Relaxed structures from a DFT study of Y on Sb's site in Sb2Se3 (Pnma)

They can include metastable forms and reference structures, such as a clean host or a free molecule. Learned potentials proposed many of the starting structures, and made any amorphous part.

A periodic cell (24 Sb and 36 Se atoms), relaxed in HSE06:
60
Lattice="0 0 -11.609 0 -11.9659 0 -12.0115 0 0" pbc="T T T"
Sb -4.291 -8.954 -11.171
Sb -4.293 -4.965 -11.176
Sb -4.291 -0.975 -11.172
Se -10.498 -9.008 -10.947
Se -10.499 -5.022 -10.948
Se -10.496 -1.034 -10.947
Se -6.637 -8.967 -10.106
Se -6.641 -4.983 -10.119
Se -6.637 -0.996 -10.107
Sb -11.635 -11.002 -9.581
Sb -11.639 -7.014 -9.59
Sb -11.638 -3.022 -9.59
Se -3.485 -10.957 -9.387
Se -3.483 -6.963 -9.386
Se -3.484 -2.984 -9.387
Se -9.515 -10.986 -8.021
Se -9.52 -6.994 -8.018
Se -9.518 -3.014 -8.018
Sb -5.599 -10.936 -7.801
Sb -5.588 -6.947 -7.787
Sb -5.589 -2.961 -7.788
Se -0.618 -8.976 -7.269
Se -0.621 -4.986 -7.257
Se -0.616 -0.994 -7.265
Se -4.466 -8.941 -6.434
Se -4.466 -4.952 -6.422
Se -4.467 -0.963 -6.434
Sb -10.273 -8.999 -6.226
Sb -10.276 -5.013 -6.217
Sb -10.269 -1.029 -6.23
Sb -1.714 -10.949 -5.359
Sb -1.717 -6.959 -5.356
Sb -1.716 -2.971 -5.363
Se -7.551 -10.997 -5.157
Se -7.547 -7.009 -5.154
Se -7.548 -3.017 -5.153
Se -11.372 -10.973 -4.319
Se -11.372 -6.985 -4.32
Se -11.373 -2.993 -4.32
Sb -6.425 -9.001 -3.797
Sb -6.423 -5.012 -3.79
Sb -6.423 -1.022 -3.799
Se -2.491 -8.96 -3.574
Se -2.476 -4.973 -3.578
Se -2.489 -0.985 -3.574
Se -8.541 -8.985 -2.206
Se -8.543 -4.991 -2.206
Se -8.539 -0.998 -2.206
Sb -0.385 -8.942 -1.976
Sb -0.376 -4.952 -1.979
Sb -0.385 -0.961 -1.976
Se -5.394 -10.965 -1.462
Se -5.403 -6.978 -1.477
Se -5.402 -2.988 -1.476
Se -1.546 -10.931 -0.64
Se -1.538 -6.946 -0.642
Se -1.537 -2.956 -0.643
Sb -7.749 -10.982 -0.418
Sb -7.752 -6.992 -0.418
Sb -7.752 -3.005 -0.416

A periodic cell (23 Sb, 36 Se and 1 Y atoms, charge -2), relaxed in HSE06:
60
Lattice="0 0 -11.609 0 -11.9659 0 -12.0115 0 0" pbc="T T T"
Sb -4.278 -8.9 -11.256
Sb -4.064 -4.962 -11.267
Sb -4.291 -1.022 -11.255
Se -10.494 -4.995 -11.041
Se -10.46 -1.002 -10.875
Se -10.461 -9.039 -10.835
Se -6.613 -8.974 -10.165
Se -6.579 -4.98 -10.226
Se -6.625 -0.988 -10.166
Sb -11.74 -6.919 -9.605
Sb -11.735 -3.07 -9.637
Se -3.491 -10.961 -9.414
Y -0.037 -10.998 -9.428
Se -3.534 -6.953 -9.408
Se -3.518 -2.982 -9.411
Se -9.537 -2.996 -8.163
Se -9.521 -10.998 -8.139
Se -9.539 -6.98 -8.146
Sb -5.704 -6.927 -7.889
Sb -5.686 -2.966 -7.884
Sb -5.655 -10.929 -7.84
Se -0.677 -8.978 -7.527
Se -0.686 -1.008 -7.497
Se -0.686 -4.99 -7.408
Se -4.567 -8.905 -6.496
Se -4.56 -4.949 -6.504
Se -4.553 -0.983 -6.495
Sb -10.337 -9.054 -6.432
Sb -10.331 -1.003 -6.442
Sb -10.431 -5.029 -6.223
Se -7.523 -11.002 -5.226
Sb -1.904 -10.938 -5.203
Se -7.607 -7.014 -5.194
Sb -1.833 -7 -5.18
Se -7.599 -3.021 -5.189
Sb -1.825 -2.928 -5.157
Se -11.415 -10.956 -4.573
Se -11.387 -7.004 -4.475
Se -11.393 -2.993 -4.432
Sb -6.371 -9.002 -3.907
Sb -6.434 -5.018 -3.89
Sb -6.354 -1.032 -3.91
Se -2.459 -8.999 -3.499
Se -2.55 -4.978 -3.518
Se -2.472 -0.916 -3.494
Se -8.512 -8.976 -2.274
Se -8.504 -0.995 -2.281
Se -8.507 -4.99 -2.224
Sb -0.399 -4.969 -1.69
Sb -11.669 -0.525 -1.567
Se -5.395 -10.96 -1.539
Sb -11.667 -9.519 -1.508
Se -5.354 -6.98 -1.517
Se -5.357 -2.976 -1.524
Sb -7.789 -10.974 -0.555
Se -1.59 -3.001 -0.577
Se -1.603 -6.897 -0.532
Sb -7.69 -6.934 -0.4
Sb -7.693 -3.038 -0.411
Se -1.529 -11.014 -0.345

A periodic cell (23 Sb, 36 Se and 1 Y atoms, charge -2), relaxed in DD-RSH-CAM:
60
Lattice="0 0 -11.609 0 -11.9659 0 -12.0115 0 0" pbc="T T T"
Sb -4.274 -8.904 -11.253
Sb -4.068 -4.964 -11.258
Sb -4.288 -1.022 -11.254
Se -10.488 -4.996 -11.061
Se -10.464 -1.005 -10.891
Se -10.464 -9.035 -10.844
Se -6.584 -4.979 -10.209
Se -6.627 -0.988 -10.152
Se -6.616 -8.975 -10.15
Sb -11.745 -3.069 -9.659
Sb -11.754 -6.918 -9.63
Se -3.489 -10.962 -9.402
Y -0.045 -10.999 -9.446
Se -3.527 -6.957 -9.395
Se -3.51 -2.979 -9.398
Se -9.547 -6.963 -8.157
Se -9.546 -3.01 -8.172
Se -9.536 -10.997 -8.145
Sb -5.711 -6.922 -7.876
Sb -5.69 -2.969 -7.868
Sb -5.665 -10.93 -7.818
Se -0.664 -8.985 -7.541
Se -0.672 -1.004 -7.51
Se -0.698 -4.983 -7.394
Se -4.554 -8.902 -6.489
Se -4.546 -4.949 -6.49
Se -4.538 -0.985 -6.486
Sb -10.322 -9.041 -6.424
Sb -10.316 -1.008 -6.43
Sb -10.426 -5.029 -6.221
Se -7.541 -11.004 -5.223
Sb -1.911 -10.941 -5.198
Se -7.613 -7.017 -5.2
Sb -1.823 -6.994 -5.192
Se -7.606 -3.019 -5.194
Sb -1.812 -2.938 -5.168
Se -11.405 -10.955 -4.582
Se -11.376 -7.013 -4.459
Se -11.382 -2.985 -4.412
Sb -6.361 -9.003 -3.915
Sb -6.427 -5.018 -3.899
Sb -6.345 -1.031 -3.914
Se -2.455 -8.997 -3.492
Se -2.553 -4.981 -3.512
Se -2.464 -0.917 -3.479
Se -8.517 -8.975 -2.281
Se -8.51 -0.996 -2.288
Se -8.509 -4.988 -2.23
Sb -0.381 -4.968 -1.699
Sb -11.691 -0.546 -1.58
Se -5.399 -10.959 -1.54
Sb -11.678 -9.508 -1.518
Se -5.354 -6.98 -1.524
Se -5.357 -2.977 -1.53
Se -1.587 -2.999 -0.584
Sb -7.799 -10.975 -0.547
Se -1.6 -6.894 -0.532
Sb -7.698 -6.936 -0.399
Sb -7.701 -3.033 -0.407
Se -1.543 -11.013 -0.345
